Relaxed structures: CdSnGeO5

In CdSnGeO5, every Cd atom was replaced by Mg, Cu or Zn. Each began in the structure of CdSnGeO5, and the atoms and the lattice relaxed within its symmetry.

CdSnGeO5 (C2/c), relaxed in r2SCAN (VASP):
{"group": "C2/c", "cell": {"a": 6.804, "b": 8.968, "c": 7.352, "beta": 113.97}, "sites": [["Cd", "4e", 0, 0.3323, 0.75], ["Ge", "4e", 0, 0.3214, 0.25], ["O", "4e", 0, 0.0881, 0.75], ["O", "8f", 0.1148, 0.2092, 0.1229], ["O", "8f", 0.1783, 0.4475, 0.4211], ["Sn", "4a", 0, 0, 0]]}

CdSnGeO5 (C2/c), relaxed in PBEsol (GPAW):
{"group": "C2/c", "cell": {"a": 6.812, "b": 8.942, "c": 7.353, "beta": 114.12}, "sites": [["Cd", "4e", 0, 0.3322, 0.75], ["Ge", "4e", 0, 0.3222, 0.25], ["O", "4e", 0, 0.0899, 0.75], ["O", "8f", 0.1169, 0.2093, 0.122], ["O", "8f", 0.1779, 0.451, 0.4235], ["Sn", "4a", 0, 0, 0]]}

MgSnGeO5 (C2/c), unstable to distortion according to a learned potential, relaxed in PBEsol (GPAW):
{"group": "C2/c", "cell": {"a": 6.526, "b": 8.782, "c": 7.256, "beta": 113.19}, "sites": [["Ge", "4e", 0, 0.3212, 0.25], ["Mg", "4e", 0, 0.3337, 0.75], ["O", "4e", 0, 0.1027, 0.75], ["O", "8f", 0.143, 0.2019, 0.1427], ["O", "8f", 0.1677, 0.4531, 0.4311], ["Sn", "4a", 0, 0, 0]]}

CuSnGeO5 (C2/c), spin-polarized, relaxed in PBEsol (GPAW):
{"group": "C2/c", "cell": {"a": 6.081, "b": 9.118, "c": 7.468, "beta": 112.29}, "sites": [["Cu", "4e", 0, 0.3072, 0.75], ["Ge", "4e", 0, 0.3085, 0.25], ["O", "4e", 0, 0.0953, 0.75], ["O", "8f", 0.1635, 0.1871, 0.1542], ["O", "8f", 0.172, 0.4185, 0.4463], ["Sn", "4a", 0, 0, 0]]}

ZnSnGeO5 (C2/c), relaxed in PBEsol (GPAW):
{"group": "C2/c", "cell": {"a": 7.652, "b": 8.376, "c": 7.481, "beta": 119.43}, "sites": [["Ge", "4e", 0, 0.3555, 0.75], ["O", "4e", 0, 0.085, 0.25], ["O", "8f", 0.0037, 0.2431, 0.9515], ["O", "8f", 0.19, 0.4922, 0.3434], ["Sn", "4a", 0, 0, 0], ["Zn", "4e", 0, 0.3102, 0.25]]}

CuSnGeO5 (C2/c), held on the lattice of CdSnGeO5, spin-polarized, relaxed in r2SCAN (VASP):
{"group": "C2/c", "cell": {"a": 6.803, "b": 8.968, "c": 7.352, "beta": 113.97}, "sites": [["Cu", "4e", 0, 0.3164, 0.75], ["Ge", "4e", 0, 0.3216, 0.25], ["O", "4e", 0, 0.1046, 0.75], ["O", "8f", 0.1404, 0.1988, 0.1508], ["O", "8f", 0.1787, 0.4469, 0.4218], ["Sn", "4a", 0, 0, 0]]}

CuSnGeO5 (C2/c), held on the lattice of CdSnGeO5, spin-polarized, relaxed in PBEsol (GPAW):
{"group": "C2/c", "cell": {"a": 6.812, "b": 8.942, "c": 7.353, "beta": 114.12}, "sites": [["Cu", "4e", 0, 0.3188, 0.75], ["Ge", "4e", 0, 0.322, 0.25], ["O", "4e", 0, 0.105, 0.75], ["O", "8f", 0.1433, 0.1981, 0.1518], ["O", "8f", 0.1781, 0.4501, 0.4243], ["Sn", "4a", 0, 0, 0]]}
